Crystal record: TaMnPb2Si2 (C2/m)

TaMnPb2Si2 was modelled from NbMnPb2Si2 (C2/m; itself made from CrSi2 by substitution) by replacing Nb by Ta.

Method
Structure relaxed by PBEsol in the program GPAW. Also run on that structure: SCAN (VASP).

Computing times, on virtual CPUs of a shared server
Method | k-points | One run
PBEsol (GPAW) | 10×10×5 | 2.9 min on 8 CPUs
SCAN (VASP) | 10×10×5 | not given
One run is the wall time to compute the 6-atom cell from scratch, at fixed geometry with those k-points, plus any analysis of its bands, orbitals and charges, which differs between methods.

A machine-learned potential finds that this structure, once disturbed, distorts and gains at least 153 meV per atom. The density of states is a broadened average over interpolated bands, and can be 20% or more from the value at the Fermi level itself. The formation energy's elemental references include antiferromagnetic fcc Mn. The spins were started parallel, and another order may lie lower.

Structure
Monoclinic, C2/m (No. 12), with a = 8.910 Å, b = 3.555 Å, c = 7.569 Å, β = 107.6°
Si 4i (0.320, 0, 0.611)
Mn 2a (0, 0, 0)
Ta 2c (0, 0, 1/2)
Pb 4i (0.343, 0, 0.175)

Properties
Property | Method and value
Formation energy (eV/atom) | PBEsol gives 0.309
Spin moment per atom (μB) | PBEsol gives 0.54, SCAN gives 0.59
Volume per atom (Å³) | PBEsol gives 19.04
Density of states at E_F (states/eV per atom) | PBEsol gives 0.60, SCAN gives 0.49

It has no band gap in PBEsol, and the states at the Fermi level are mainly Mn d and Ta d. The machine-learned potential PET-OMat-S has no result, as it relaxes the parent to another structure.

Stability
In PBEsol it is unstable against its elements.